Relaxed structures: HgZn3S2Te2

In HgZn3S2Te2, every Zn atom was replaced by Be, Mg, Mn or Cd. Each began in the structure of HgZn3S2Te2, and the atoms and the lattice relaxed within its symmetry.

HgCd3S2Te2 (P3m1), held on the lattice of HgZn3S2Te2, relaxed in PBEsol (VASP):
{"group": "P3m1", "cell": {"a": 4.095, "c": 13.739}, "sites": [["Cd", "1b", "1/3", "2/3", 0.5165], ["Cd", "1c", "2/3", "1/3", 0.2368], ["Cd", "1c", "2/3", "1/3", 0.7348], ["Hg", "1b", "1/3", "2/3", 0.0177], ["S", "1b", "1/3", "2/3", 0.193], ["S", "1b", "1/3", "2/3", 0.6911], ["Te", "1c", "2/3", "1/3", 0.431], ["Te", "1c", "2/3", "1/3", 0.9291]]}
